Relaxed structures: Hf4N3

In Hf4N3, one Hf atom in 16 (site 2 of 4) was replaced by Ti or Nb. All runs used one cell of 28 atoms, in which the atoms and the lattice relaxed.

Ti substituting for Hf (site 2 of 4) in Hf4N3 (R3m), 1 in 16, spin-polarized, relaxed in PBEsol (Quantum ESPRESSO):
{"group": "R3m", "cell": {"a": 6.308, "c": 31.31}, "sites": [["Hf", "3a", 0, 0, 0.126], ["Hf", "3a", 0, 0, 0.2919], ["Hf", "3a", 0, 0, 0.7064], ["Hf", "9b", 0.0004, 0.5002, 0.1261], ["Hf", "9b", 0.0004, 0.5002, 0.7063], ["Hf", "9b", 0.0031, 0.5015, 0.8754], ["Hf", "9b", 0.167, 0.334, 0.6238], ["N", "3a", 0, 0, 0.4149], ["N", "3a", 0, 0, 0.5022], ["N", "3a", 0, 0, 0.9993], ["N", "9b", 0.0047, 0.5023, 0.5028], ["N", "9b", 0.1667, 0.3334, 0.7484], ["N", "9b", 0.1672, 0.3345, 0.3336], ["Ti", "3a", 0, 0, 0.87]]}

Nb substituting for Hf (site 2 of 4) in Hf4N3 (R3m), 1 in 16, relaxed in PBEsol (Quantum ESPRESSO):
{"group": "R3m", "cell": {"a": 6.318, "c": 31.302}, "sites": [["Hf", "3a", 0, 0, 0.2082], ["Hf", "3a", 0, 0, 0.3741], ["Hf", "3a", 0, 0, 0.7942], ["Hf", "9b", 0.0002, 0.5001, 0.7936], ["Hf", "9b", 0.0013, 0.5006, 0.374], ["Hf", "9b", 0.0023, 0.5012, 0.2097], ["Hf", "9b", 0.1669, 0.3338, 0.9583], ["N", "3a", 0, 0, 0.0851], ["N", "3a", 0, 0, 0.5], ["N", "3a", 0, 0, 0.9978], ["N", "9b", 0.0003, 0.5002, 0.5], ["N", "9b", 0.1667, 0.3335, 0.4185], ["N", "9b", 0.167, 0.334, 0.3311], ["Nb", "3a", 0, 0, 0.6251]]}
